Relaxed structures: ScGa3Al2N6

In ScGa3Al2N6, every Sc atom was replaced by Y or In. Each began in the structure of ScGa3Al2N6, and the atoms and the lattice relaxed within its symmetry.

ScGa3Al2N6 (P-4m2), relaxed in PBEsol (VASP):
{"group": "P-4m2", "cell": {"a": 3.196, "c": 13.529}, "sites": [["Al", "2f", 0.5, 0.5, 0.3398], ["Ga", "1d", 0, 0, 0.5], ["Ga", "2e", 0, 0, 0.1794], ["N", "2g", 0, 0.5, 0.2633], ["N", "2g", 0, 0.5, 0.5836], ["N", "2g", 0, 0.5, 0.9041], ["Sc", "1b", 0.5, 0.5, 0]]}

ScGa3Al2N6 (P-4m2), relaxed in WC (GPAW):
{"group": "P-4m2", "cell": {"a": 3.218, "c": 13.62}, "sites": [["Al", "2f", 0.5, 0.5, 0.3396], ["Ga", "1d", 0, 0, 0.5], ["Ga", "2e", 0, 0, 0.1791], ["N", "2g", 0, 0.5, 0.2644], ["N", "2g", 0, 0.5, 0.585], ["N", "2g", 0, 0.5, 0.9062], ["Sc", "1b", 0.5, 0.5, 0]]}

YGa3Al2N6 (P-4m2), relaxed in PBEsol (VASP):
{"group": "P-4m2", "cell": {"a": 3.241, "c": 13.689}, "sites": [["Al", "2f", 0.5, 0.5, 0.3445], ["Ga", "1d", 0, 0, 0.5], ["Ga", "2e", 0, 0, 0.1889], ["N", "2g", 0, 0.5, 0.2705], ["N", "2g", 0, 0.5, 0.5813], ["N", "2g", 0, 0.5, 0.8925], ["Y", "1b", 0.5, 0.5, 0]]}

InGa3Al2N6 (P-4m2), relaxed in r2SCAN (VASP):
{"group": "P-4m2", "cell": {"a": 3.208, "c": 13.65}, "sites": [["Al", "2f", 0.5, 0.5, 0.3418], ["Ga", "1d", 0, 0, 0.5], ["Ga", "2e", 0, 0, 0.1837], ["In", "1b", 0.5, 0.5, 0], ["N", "2g", 0, 0.5, 0.2667], ["N", "2g", 0, 0.5, 0.583], ["N", "2g", 0, 0.5, 0.8976]]}

InGa3Al2N6 (P-4m2), relaxed in WC (GPAW):
{"group": "P-4m2", "cell": {"a": 3.229, "c": 13.711}, "sites": [["Al", "2f", 0.5, 0.5, 0.3414], ["Ga", "1d", 0, 0, 0.5], ["Ga", "2e", 0, 0, 0.1828], ["In", "1b", 0.5, 0.5, 0], ["N", "2g", 0, 0.5, 0.2669], ["N", "2g", 0, 0.5, 0.5841], ["N", "2g", 0, 0.5, 0.8998]]}

YGa3Al2N6 (P-4m2), held on the lattice of ScGa3Al2N6, relaxed in r2SCAN (VASP):
{"group": "P-4m2", "cell": {"a": 3.199, "c": 13.56}, "sites": [["Al", "2f", 0.5, 0.5, 0.345], ["Ga", "1d", 0, 0, 0.5], ["Ga", "2e", 0, 0, 0.1901], ["N", "2g", 0, 0.5, 0.2718], ["N", "2g", 0, 0.5, 0.5815], ["N", "2g", 0, 0.5, 0.8914], ["Y", "1b", 0.5, 0.5, 0]]}

YGa3Al2N6 (P-4m2), held on the lattice of ScGa3Al2N6, relaxed in PBEsol (VASP):
{"group": "P-4m2", "cell": {"a": 3.196, "c": 13.529}, "sites": [["Al", "2f", 0.5, 0.5, 0.3446], ["Ga", "1d", 0, 0, 0.5], ["Ga", "2e", 0, 0, 0.1891], ["N", "2g", 0, 0.5, 0.2707], ["N", "2g", 0, 0.5, 0.5812], ["N", "2g", 0, 0.5, 0.8921], ["Y", "1b", 0.5, 0.5, 0]]}
